Relaxed structures: Ni2SiO4

In Ni2SiO4, one Si atom in 4 was replaced by Ti or Ir. All runs used one cell of 28 atoms, in which the atoms and the lattice relaxed.

Ni2SiO4 (Fd-3m), spin-polarized, relaxed in vdW-DF2 (VASP):
{"group": "Fd-3m", "origin": 2, "cell": {"a": 8.255}, "sites": [["Ni", "16c", 0, 0, 0], ["O", "32e", 0.0071, 0.0071, 0.7429], ["Si", "8b", 0.125, 0.125, 0.625]]}

Ti substituting for Si in Ni2SiO4 (Fd-3m), 1 in 4, spin-polarized, relaxed in HSE06 (our DFT code):
{"group": "P-4m2", "cell": {"a": 5.74, "c": 8.128}, "sites": [["Ni", "4j", 0, 0.2531, 0.6205], ["Ni", "4k", 0.254, 0.5, 0.8708], ["O", "4j", 0, 0.2566, 0.8686], ["O", "4j", 0, 0.2627, 0.3669], ["O", "4k", 0.2345, 0.5, 0.1306], ["O", "4k", 0.2638, 0.5, 0.6164], ["Si", "1c", 0.5, 0.5, 0.5], ["Si", "2g", 0, 0.5, 0.2502], ["Ti", "1a", 0, 0, 0]]}

Ti substituting for Si in Ni2SiO4 (Fd-3m), 1 in 4, spin-polarized, relaxed in PBEsol (our DFT code):
{"group": "P-4m2", "cell": {"a": 5.712, "c": 8.092}, "sites": [["Ni", "4j", 0, 0.2523, 0.621], ["Ni", "4k", 0.253, 0.5, 0.8715], ["O", "4j", 0, 0.2601, 0.8665], ["O", "4j", 0, 0.2605, 0.3677], ["O", "4k", 0.2367, 0.5, 0.129], ["O", "4k", 0.2614, 0.5, 0.6176], ["Si", "1c", 0.5, 0.5, 0.5], ["Si", "2g", 0, 0.5, 0.2498], ["Ti", "1a", 0, 0, 0]]}

Ti substituting for Si in Ni2SiO4 (Fd-3m), 1 in 4, spin-polarized, relaxed in r2SCAN (our DFT code):
{"group": "P-4m2", "cell": {"a": 5.734, "c": 8.121}, "sites": [["Ni", "4j", 0, 0.2528, 0.6204], ["Ni", "4k", 0.2539, 0.5, 0.871], ["O", "4j", 0, 0.2585, 0.8674], ["O", "4j", 0, 0.2624, 0.3668], ["O", "4k", 0.2348, 0.5, 0.1301], ["O", "4k", 0.2634, 0.5, 0.6166], ["Si", "1c", 0.5, 0.5, 0.5], ["Si", "2g", 0, 0.5, 0.25], ["Ti", "1a", 0, 0, 0]]}

Ti substituting for Si in Ni2SiO4 (Fd-3m), 1 in 4, spin-polarized, relaxed in vdW-DF2 (VASP):
{"group": "P-4m2", "cell": {"a": 5.889, "c": 8.338}, "sites": [["Ni", "4j", 0, 0.253, 0.6205], ["Ni", "4k", 0.2533, 0.5, 0.8706], ["O", "4j", 0, 0.2575, 0.8679], ["O", "4j", 0, 0.2644, 0.366], ["O", "4k", 0.2331, 0.5, 0.1313], ["O", "4k", 0.2654, 0.5, 0.6156], ["Si", "1c", 0.5, 0.5, 0.5], ["Si", "2g", 0, 0.5, 0.2498], ["Ti", "1a", 0, 0, 0]]}

Ti substituting for Si in Ni2SiO4 (Fd-3m), 1 in 4, spin-polarized, relaxed in r2SCAN+rVV10 (our DFT code):
{"group": "P-4m2", "cell": {"a": 5.719, "c": 8.099}, "sites": [["Ni", "4j", 0, 0.2528, 0.6204], ["Ni", "4k", 0.254, 0.5, 0.8711], ["O", "4j", 0, 0.2587, 0.8673], ["O", "4j", 0, 0.262, 0.3669], ["O", "4k", 0.2351, 0.5, 0.1298], ["O", "4k", 0.2631, 0.5, 0.6168], ["Si", "1c", 0.5, 0.5, 0.5], ["Si", "2g", 0, 0.5, 0.2499], ["Ti", "1a", 0, 0, 0]]}

Ir substituting for Si in Ni2SiO4 (Fd-3m), 1 in 4, spin-polarized, relaxed in HSE06 (our DFT code):
{"group": "P-4m2", "cell": {"a": 5.709, "c": 8.289}, "sites": [["Ir", "1a", 0, 0, 0], ["Ni", "4j", 0, 0.2528, 0.6155], ["Ni", "4k", 0.2548, 0.5, 0.8678], ["O", "4j", 0, 0.2567, 0.851], ["O", "4j", 0, 0.2655, 0.3665], ["O", "4k", 0.2326, 0.5, 0.127], ["O", "4k", 0.2651, 0.5, 0.6162], ["Si", "1c", 0.5, 0.5, 0.5], ["Si", "2g", 0, 0.5, 0.2487]]}

Ir substituting for Si in Ni2SiO4 (Fd-3m), 1 in 4, spin-polarized, relaxed in PBEsol (our DFT code) (doubtful):
{"group": "P-4m2", "cell": {"a": 5.684, "c": 8.193}, "sites": [["Ir", "1a", 0, 0, 0], ["Ni", "4j", 0, 0.252, 0.618], ["Ni", "4k", 0.2517, 0.5, 0.8682], ["O", "4j", 0, 0.2617, 0.3652], ["O", "4j", 0, 0.268, 0.8534], ["O", "4k", 0.2374, 0.5, 0.125], ["O", "4k", 0.261, 0.5, 0.6161], ["Si", "1c", 0.5, 0.5, 0.5], ["Si", "2g", 0, 0.5, 0.2454]]}

Ir substituting for Si in Ni2SiO4 (Fd-3m), 1 in 4, spin-polarized, relaxed in r2SCAN (our DFT code):
{"group": "P-4m2", "cell": {"a": 5.701, "c": 8.277}, "sites": [["Ir", "1a", 0, 0, 0], ["Ni", "4j", 0, 0.2522, 0.6158], ["Ni", "4k", 0.2539, 0.5, 0.8682], ["O", "4j", 0, 0.2595, 0.8493], ["O", "4j", 0, 0.2651, 0.3658], ["O", "4k", 0.2335, 0.5, 0.1262], ["O", "4k", 0.2645, 0.5, 0.6162], ["Si", "1c", 0.5, 0.5, 0.5], ["Si", "2g", 0, 0.5, 0.2476]]}

Ir substituting for Si in Ni2SiO4 (Fd-3m), 1 in 4, spin-polarized, relaxed in vdW-DF2 (VASP):
{"group": "P-4m2", "cell": {"a": 5.865, "c": 8.492}, "sites": [["Ir", "1a", 0, 0, 0], ["Ni", "4j", 0, 0.2525, 0.6168], ["Ni", "4k", 0.2541, 0.5, 0.8672], ["O", "4j", 0, 0.2622, 0.8504], ["O", "4j", 0, 0.2665, 0.3641], ["O", "4k", 0.2324, 0.5, 0.1281], ["O", "4k", 0.2661, 0.5, 0.6146], ["Si", "1c", 0.5, 0.5, 0.5], ["Si", "2g", 0, 0.5, 0.2476]]}

Ir substituting for Si in Ni2SiO4 (Fd-3m), 1 in 4, spin-polarized, relaxed in r2SCAN+rVV10 (our DFT code):
{"group": "P-4m2", "cell": {"a": 5.684, "c": 8.256}, "sites": [["Ir", "1a", 0, 0, 0], ["Ni", "4j", 0, 0.2521, 0.6156], ["Ni", "4k", 0.2539, 0.5, 0.8683], ["O", "4j", 0, 0.2595, 0.849], ["O", "4j", 0, 0.2649, 0.3659], ["O", "4k", 0.2337, 0.5, 0.1256], ["O", "4k", 0.2642, 0.5, 0.6165], ["Si", "1c", 0.5, 0.5, 0.5], ["Si", "2g", 0, 0.5, 0.2474]]}
